TiMoAl4 (C2/m)

The starting structure is that of TiAl2 (Cmmm), with 1/2 of the Ti replaced by Mo in one ordered arrangement.

Method
The DFT code relaxed the cell in PBEsol, with the DFT code's soft PAW datasets, plane waves to 420 eV, Gaussian smearing of 0.1 eV. A copy was also relaxed with the machine-learned potential PET-OMAD-S and r2SCAN.

Computing times, on virtual CPUs of a shared Intel Xeon (Granite Rapids) server
Method | k-points | One run
PBEsol | 6×6×5 | 70 s on 1 CPU
r2SCAN | 6×6×5 | 57 s on 1 CPU
PET-OMAD-S | n/a | under 1 s on 1 CPU
One run is the wall time to compute the 12-atom cell from scratch, at fixed geometry with those k-points, plus any analysis of its bands, orbitals and charges, which differs between methods.

The density of states is a broadened average over interpolated bands, and can be 20% or more from the value at the Fermi level itself.

Structure
The crystal is monoclinic (C2/m). Its primitive cell in extended XYZ format, in Å:
12
Lattice="3.9145 -3.8538 -0.0156 3.9145 3.8538 -0.0156 -1.9813 0 6.0447" pbc="T T T"
Al -0.012 0 6.005
Al 3.915 1.927 -0.016
Al 3.895 1.98 3.894
Al 1.953 -1.98 2.12
Al 5.86 0 0.009
Al 3.915 -1.927 -0.016
Al 3.895 -1.98 3.894
Al 1.953 1.98 2.12
Ti 1.991 0 4.154
Ti 3.857 0 1.859
Mo 0.057 0 1.767
Mo 5.79 0 4.246

Properties
Property | Method and value
Formation energy (eV/atom) | PBEsol gives −0.318, PET-OMAD-S gives −0.322, r2SCAN gives −0.359
Volume per atom (Å³) | PBEsol gives 15.18, PET-OMAD-S gives 15.11, r2SCAN gives 15.31
Bulk modulus (GPa) | PBEsol gives 133, PET-OMAD-S gives 123
Density of states within 0.4 eV of E_F (states/eV per atom) | PBEsol gives 0.48, r2SCAN gives 0.44
Shear modulus (GPa) | PBEsol gives 84, PET-OMAD-S gives 79
Highest phonon at Γ (cm⁻¹) | PBEsol gives 429, PET-OMAD-S gives 419

It has no band gap in PBEsol, and the states at the Fermi level are mainly Ti d and Mo d. The force field EAM disagrees on the shear modulus, giving 19 GPa.

Stability
At 0 K, PBEsol finds no imaginary vibration at the zone centre.